Hexagonal Rb3Co2Nb3O12 from first principles

The starting structure is that of K3B2Nb3O12 (P-62m), with B replaced by Co, and K replaced by Rb.

Method
VASP relaxed the atoms and the lattice in PBE+U, with PBE PAW potentials (O, Co, Rb_sv, Nb_pv), a 520 eV cutoff, Gaussian smearing of 0.05 eV, U = 3.32 eV on Co d and 3×3×6 k-points along the computed cell's own vectors. r2SCAN was run once at that geometry, with no U, from the same starting spins. The spins are collinear and spin–orbit coupling is left out, so no moment has an orbital part. An atom's moment is the part within a sphere round it, so the atoms' moments needn't add up to the cell's. In a test, such moments on V to Ni lay typically 0.2 to 0.4 μB from measured ordered moments. In a test, a search of spin orders like the one below ended with antiparallel spins for three in four known antiferromagnets, and with parallel ones for seven in eight ferromagnets.

Computing times, on virtual CPUs of a shared Intel Xeon server
Method | k-points | Work | Runs | Total CPU time
PBE+U (VASP) | 3×3×6 | 1 cell of 20 atoms, relaxed | 13 | 2.9 h
r2SCAN (VASP) | 3×3×6 | 1 cell of 20 atoms, fixed geometry | 1 | 35 min
A total includes any relaxation, mostly from another method's geometry, and further runs for band edges, spin states, other properties or references, whose cells and meshes can differ.

A machine-learned potential finds that the relaxed structure, once disturbed, distorts and gains about 8 meV per atom or more. The PBE+U formation energy is against the pure elements, each relaxed by the same method but with no U on Co. It includes the fitted corrections of Wang et al. (2021) that the Materials Project uses: −0.687 eV for each O and −1.638 eV for each Co. In a test on known compounds, such values lay typically 0.05 eV per atom from measured enthalpies, and over 0.18 in one case of ten. It doesn't show whether the crystal is stable against other compounds.

Structure
The crystal is hexagonal (P-62m). Its 20-atom cell in JSON:
{"lattice_angstrom": [[9.6513, 0.0, 0.0], [-4.8257, 8.3583, 0.0], [0.0, 0.0, 3.9711]], "species": ["O", "O", "O", "O", "O", "O", "O", "O", "O", "O", "O", "O", "Co", "Co", "Rb", "Rb", "Rb", "Nb", "Nb", "Nb"], "fractional": [[0.1764, 0.7079, 0.0], [0.7079, 0.1764, 0.0], [0.8236, 0.5315, 0.0], [0.4685, 0.2921, 0.0], [0.2921, 0.4685, 0.0], [0.5315, 0.8236, 0.0], [0.7545, 0.0, 0.5], [0.2455, 0.2455, 0.5], [0.0, 0.7545, 0.5], [0.1671, 0.0, 0.0], [0.8329, 0.8329, 0.0], [0.0, 0.1671, 0.0], [0.6667, 0.3333, 0.0], [0.3333, 0.6667, 0.0], [0.399, 0.0, 0.5], [0.601, 0.601, 0.5], [0.0, 0.399, 0.5], [0.7708, 0.0, 0.0], [0.2292, 0.2292, 0.0], [0.0, 0.7708, 0.0]]}

Spin moments in μB, in the same order of atoms:
PBE+U: −0.26 0.26 0.26 0.26 −0.26 −0.26 0.00 0.00 0.00 0.00 0.00 0.00 2.84 −2.84 0.00 0.00 0.00 0.00 0.00 0.00
r2SCAN: −0.30 0.30 0.30 0.30 −0.30 −0.30 0.00 0.00 0.00 0.00 0.00 0.00 2.79 −2.79 0.00 0.00 0.00 0.00 0.00 0.00

Results
Property | Method and value
Net spin moment of the 20-atom cell | PBE+U gives 0.00 μB, r2SCAN gives 0.00 μB
Formation energy | PBE+U gives −2.381 eV/atom
Volume | PBE+U gives 16.02 Å³ per atom

In PBE+U the state given has antiparallel spins that cancel, and a gap at the computed k-points. Its spins started with sizes of 4 μB on Co. The crystal was first relaxed from a start with parallel spins, and one other pattern of signs was then tried at that geometry. That lay 2 meV per atom of Co below the first state, so it was relaxed in its turn and is the one given. The first had parallel spins, with a net moment of 8.00 μB for this cell. So small a difference leaves the true order open. The same was done from low starting moments on Co, which ended 192 meV per atom higher, with no moment on Co. The relaxation kept the symmetry of the atoms and their starting spins. Any distortions of under 0.02 Å were then averaged out.